WMo2SnS8 (Pm)

The starting structure is that of MoS2 (R3m), with 1/4 of the Mo replaced by Sn and 1/4 of the Mo replaced by W in one ordered arrangement.

Method
r2SCAN+D3(BJ): meta-GGA DFT (VASP), gave the structure

Computing times, on virtual CPUs of a shared AMD EPYC server
Method | k-points | One run
r2SCAN+D3(BJ) (VASP) | 4×8×3 | not given
r2SCAN+D3(BJ) (GPAW) | 4×8×3 | 20 min on 8 CPUs
mBEEF (VASP) | 4×8×3 | not given
PBEsol+DMFT (w2dynamics) | 10×6×4 | not given
One run is the wall time to compute the 12-atom cell from scratch, at fixed geometry with those k-points, plus any analysis of its bands, orbitals and charges, which differs between methods. DMFT's k-points and times are for primitive cells, which can have fewer atoms, and one run covers its bands and all the iterations of its loop.

The formation energy's elemental references include the S8 molecule.

Structure
The crystal is monoclinic (Pm). Its primitive cell in POSCAR format:
WMo2SnS8
1.0
7.2005 0 0.3358
0 3.2585 0
-1.5151 0 9.7677
S Mo Sn W
8 2 1 1
Direct
0.8296 0 0.5767
0.489 0 0.7444
0.3502 0 0.1021
0.0162 0 0.2668
0.5946 0.5 0.3417
0.2553 0.5 0.5085
0.0678 0.5 0.8114
0.7251 0.5 0.9814
0.733 0.5 0.7341
0.2666 0.5 0.2676
0.9979 0 0.9978
0.5027 0 0.5035

Sn has 6 S at 2.55 to 2.65 Å; Mo has 6 S at 2.39 to 2.45 Å; W has 6 S at 2.39 to 2.42 Å.

Properties
Property | r2SCAN+D3(BJ)
Formation energy (eV/atom) | −0.727
Volume per atom (Å³) | 19.24

It has no band gap in r2SCAN+D3(BJ). Dynamical mean-field theory (PBEsol+DMFT in w2dynamics; U = 3.2 eV and J = 0.53 eV on Mo d; a static U of 3 eV on S p) describes the paramagnet at 600 K. Such results depend on U and J, and some true Mott insulators stay metals. The paramagnet is a Fermi liquid. It has a mass enhancement of 1.1 and no large unscreened d moment.